Relaxed structures: PdInSn

In PdInSn, a fraction x of the In atoms was replaced by Ga. Every composition used one cell of 12 atoms with 4 of these sites, and the atoms and the lattice relaxed.

PdInSn (F-43m), relaxed in AM05 (VASP):
{"group": "F-43m", "cell": {"a": 6.393}, "sites": [["In", "4c", 0.25, 0.25, 0.25], ["Pd", "4a", 0, 0, 0], ["Sn", "4d", 0.25, 0.25, 0.75]]}

PdInSn (F-43m), relaxed in TM (VASP):
{"group": "F-43m", "cell": {"a": 6.383}, "sites": [["In", "4c", 0.25, 0.25, 0.25], ["Pd", "4a", 0, 0, 0], ["Sn", "4d", 0.25, 0.25, 0.75]]}

Pd4In3GaSn4 (P-43m), relaxed in PBEsol (our DFT code):
{"group": "P-43m", "cell": {"a": 6.345}, "sites": [["Ga", "1a", 0, 0, 0], ["In", "3c", 0, 0.5, 0.5], ["Pd", "4e", 0.2428, 0.2428, 0.7572], ["Sn", "1b", 0.5, 0.5, 0.5], ["Sn", "3d", 0, 0, 0.5]]}

Pd4In3GaSn4 (P-43m), relaxed in HSE06 (our DFT code):
{"group": "P-43m", "cell": {"a": 6.374}, "sites": [["Ga", "1a", 0, 0, 0], ["In", "3c", 0, 0.5, 0.5], ["Pd", "4e", 0.2434, 0.2434, 0.7566], ["Sn", "1b", 0.5, 0.5, 0.5], ["Sn", "3d", 0, 0, 0.5]]}

Pd2InGaSn2 (P-4m2), relaxed in r2SCAN (our DFT code):
{"group": "P-4m2", "cell": {"a": 4.451, "c": 6.384}, "sites": [["Ga", "1c", 0.5, 0.5, 0.5], ["In", "1a", 0, 0, 0], ["Pd", "2g", 0, 0.5, 0.2616], ["Sn", "1b", 0.5, 0.5, 0], ["Sn", "1d", 0, 0, 0.5]]}

Pd2InGaSn2 (P-4m2), relaxed in PBEsol (our DFT code):
{"group": "P-4m2", "cell": {"a": 4.432, "c": 6.345}, "sites": [["Ga", "1c", 0.5, 0.5, 0.5], ["In", "1a", 0, 0, 0], ["Pd", "2g", 0, 0.5, 0.2617], ["Sn", "1b", 0.5, 0.5, 0], ["Sn", "1d", 0, 0, 0.5]]}

Pd2InGaSn2 (P-4m2), relaxed in AM05 (VASP):
{"group": "P-4m2", "cell": {"a": 4.43, "c": 6.347}, "sites": [["Ga", "1c", 0.5, 0.5, 0.5], ["In", "1a", 0, 0, 0], ["Pd", "2g", 0, 0.5, 0.2617], ["Sn", "1b", 0.5, 0.5, 0], ["Sn", "1d", 0, 0, 0.5]]}

Pd2InGaSn2 (P-4m2), relaxed in TM (VASP):
{"group": "P-4m2", "cell": {"a": 4.432, "c": 6.325}, "sites": [["Ga", "1c", 0.5, 0.5, 0.5], ["In", "1a", 0, 0, 0], ["Pd", "2g", 0, 0.5, 0.2607], ["Sn", "1b", 0.5, 0.5, 0], ["Sn", "1d", 0, 0, 0.5]]}

Pd2InGaSn2 (P-4m2), relaxed in HSE06 (our DFT code):
{"group": "P-4m2", "cell": {"a": 4.443, "c": 6.405}, "sites": [["Ga", "1c", 0.5, 0.5, 0.5], ["In", "1a", 0, 0, 0], ["Pd", "2g", 0, 0.5, 0.2608], ["Sn", "1b", 0.5, 0.5, 0], ["Sn", "1d", 0, 0, 0.5]]}

Pd4InGa3Sn4 (P-43m), relaxed in PBEsol (our DFT code):
{"group": "P-43m", "cell": {"a": 6.241}, "sites": [["Ga", "3c", 0, 0.5, 0.5], ["In", "1a", 0, 0, 0], ["Pd", "4e", 0.2551, 0.2551, 0.7449], ["Sn", "1b", 0.5, 0.5, 0.5], ["Sn", "3d", 0, 0, 0.5]]}

Pd4InGa3Sn4 (P-43m), relaxed in HSE06 (our DFT code):
{"group": "P-43m", "cell": {"a": 6.27}, "sites": [["Ga", "3c", 0, 0.5, 0.5], ["In", "1a", 0, 0, 0], ["Pd", "4e", 0.2548, 0.2548, 0.7452], ["Sn", "1b", 0.5, 0.5, 0.5], ["Sn", "3d", 0, 0, 0.5]]}

PdGaSn (F-43m), relaxed in AM05 (VASP):
{"group": "F-43m", "cell": {"a": 6.182}, "sites": [["Ga", "4c", 0.25, 0.25, 0.25], ["Pd", "4a", 0, 0, 0], ["Sn", "4d", 0.25, 0.25, 0.75]]}

PdGaSn (F-43m), relaxed in TM (VASP):
{"group": "F-43m", "cell": {"a": 6.185}, "sites": [["Ga", "4c", 0.25, 0.25, 0.25], ["Pd", "4a", 0, 0, 0], ["Sn", "4d", 0.25, 0.25, 0.75]]}
